Relaxed structures: B2NP

Hydrostatic pressure was applied to B2NP. The atoms and the lattice relaxed at each pressure.

B2NP (P-6m2), unstable to distortion according to a learned potential, relaxed in r2SCAN+D3(BJ) (VASP):
{"group": "P-6m2", "cell": {"a": 2.905, "c": 7.223}, "sites": [["B", "1b", 0, 0, 0.5], ["B", "1e", "2/3", "1/3", 0], ["N", "1a", 0, 0, 0], ["P", "1d", "1/3", "2/3", 0.5]]}

B2NP (P-6m2), unstable to distortion according to a learned potential, relaxed in LDA (SIESTA):
{"group": "P-6m2", "cell": {"a": 2.918, "c": 6.815}, "sites": [["B", "1b", 0, 0, 0.5], ["B", "1e", "2/3", "1/3", 0], ["N", "1a", 0, 0, 0], ["P", "1d", "1/3", "2/3", 0.5]]}

B2NP (P-6m2), at 1 GPa, relaxed in r2SCAN+D3(BJ) (VASP):
{"group": "P-6m2", "cell": {"a": 2.9, "c": 6.997}, "sites": [["B", "1b", 0, 0, 0.5], ["B", "1e", "2/3", "1/3", 0], ["N", "1a", 0, 0, 0], ["P", "1d", "1/3", "2/3", 0.5]]}

B2NP (P-6m2), at 1 GPa, relaxed in PBE+D3(BJ) (Quantum ESPRESSO):
{"group": "P-6m2", "cell": {"a": 2.907, "c": 6.917}, "sites": [["B", "1b", 0, 0, 0.5], ["B", "1e", "2/3", "1/3", 0], ["N", "1a", 0, 0, 0], ["P", "1d", "1/3", "2/3", 0.5]]}

B2NP (P-6m2), at 1 GPa, relaxed in LDA (SIESTA):
{"group": "P-6m2", "cell": {"a": 2.913, "c": 6.629}, "sites": [["B", "1b", 0, 0, 0.5], ["B", "1e", "2/3", "1/3", 0], ["N", "1a", 0, 0, 0], ["P", "1d", "1/3", "2/3", 0.5]]}

B2NP (P-6m2), at 2 GPa, relaxed in r2SCAN+D3(BJ) (VASP):
{"group": "P-6m2", "cell": {"a": 2.896, "c": 6.832}, "sites": [["B", "1b", 0, 0, 0.5], ["B", "1e", "2/3", "1/3", 0], ["N", "1a", 0, 0, 0], ["P", "1d", "1/3", "2/3", 0.5]]}

B2NP (P-6m2), at 2 GPa, relaxed in PBE+D3(BJ) (Quantum ESPRESSO):
{"group": "P-6m2", "cell": {"a": 2.902, "c": 6.737}, "sites": [["B", "1b", 0, 0, 0.5], ["B", "1e", "2/3", "1/3", 0], ["N", "1a", 0, 0, 0], ["P", "1d", "1/3", "2/3", 0.5]]}

B2NP (P-6m2), at 2 GPa, relaxed in LDA (SIESTA):
{"group": "P-6m2", "cell": {"a": 2.909, "c": 6.473}, "sites": [["B", "1b", 0, 0, 0.5], ["B", "1e", "2/3", "1/3", 0], ["N", "1a", 0, 0, 0], ["P", "1d", "1/3", "2/3", 0.5]]}

B2NP (P-6m2), at 4 GPa, relaxed in r2SCAN+D3(BJ) (VASP):
{"group": "P-6m2", "cell": {"a": 2.889, "c": 6.586}, "sites": [["B", "1b", 0, 0, 0.5], ["B", "1e", "2/3", "1/3", 0], ["N", "1a", 0, 0, 0], ["P", "1d", "1/3", "2/3", 0.5]]}

B2NP (P-6m2), at 4 GPa, relaxed in PBE+D3(BJ) (Quantum ESPRESSO):
{"group": "P-6m2", "cell": {"a": 2.895, "c": 6.477}, "sites": [["B", "1b", 0, 0, 0.5], ["B", "1e", "2/3", "1/3", 0], ["N", "1a", 0, 0, 0], ["P", "1d", "1/3", "2/3", 0.5]]}

B2NP (P-6m2), at 4 GPa, relaxed in LDA (SIESTA):
{"group": "P-6m2", "cell": {"a": 2.901, "c": 6.236}, "sites": [["B", "1b", 0, 0, 0.5], ["B", "1e", "2/3", "1/3", 0], ["N", "1a", 0, 0, 0], ["P", "1d", "1/3", "2/3", 0.5]]}
